Relaxed structures: YTaO4

Biaxial strain was applied to YTaO4 in the (100) plane. Positive strain is tensile. Indices refer to the conventional cell of the ordered crystal (P2/c). The atoms and the rest of the lattice relaxed, so that the only stress is the imposed one.

YTaO4 (P2/c), -1% biaxial strain in the (100) plane, relaxed in PBEsol (VASP):
{"group": "P2/c", "cell": {"a": 5.138, "b": 5.368, "c": 5.234, "beta": 96.56}, "sites": [["O", "4g", 0.233, 0.0591, 0.5097], ["O", "4g", 0.2494, 0.4234, 0.9029], ["Ta", "2e", 0, 0.1977, 0.75], ["Y", "2f", 0.5, 0.2639, 0.25]]}

YTaO4 (P2/c), -0.5% biaxial strain in the (100) plane, relaxed in PBEsol (VASP):
{"group": "P2/c", "cell": {"a": 5.121, "b": 5.395, "c": 5.26, "beta": 96.65}, "sites": [["O", "4g", 0.2331, 0.06, 0.5089], ["O", "4g", 0.2498, 0.4215, 0.9018], ["Ta", "2e", 0, 0.1961, 0.75], ["Y", "2f", 0.5, 0.2648, 0.25]]}

YTaO4 (P2/c), +0.5% biaxial strain in the (100) plane, relaxed in PBEsol (VASP):
{"group": "P2/c", "cell": {"a": 5.088, "b": 5.449, "c": 5.313, "beta": 96.8}, "sites": [["O", "4g", 0.2332, 0.062, 0.5071], ["O", "4g", 0.2507, 0.4176, 0.9], ["Ta", "2e", 0, 0.1929, 0.75], ["Y", "2f", 0.5, 0.2669, 0.25]]}

YTaO4 (P2/c), +1% biaxial strain in the (100) plane, relaxed in PBEsol (VASP):
{"group": "P2/c", "cell": {"a": 5.071, "b": 5.476, "c": 5.34, "beta": 96.85}, "sites": [["O", "4g", 0.2332, 0.0632, 0.506], ["O", "4g", 0.2512, 0.4156, 0.8992], ["Ta", "2e", 0, 0.1914, 0.75], ["Y", "2f", 0.5, 0.268, 0.25]]}

YTaO4 (P2/c), +1% biaxial strain in the (100) plane, other dimensions held, relaxed in PBEsol (VASP):
{"group": "P2/c", "cell": {"a": 5.106, "b": 5.476, "c": 5.34, "beta": 96.8}, "sites": [["O", "4g", 0.2319, 0.0637, 0.5051], ["O", "4g", 0.2513, 0.4147, 0.8986], ["Ta", "2e", 0, 0.1914, 0.75], ["Y", "2f", 0.5, 0.268, 0.25]]}
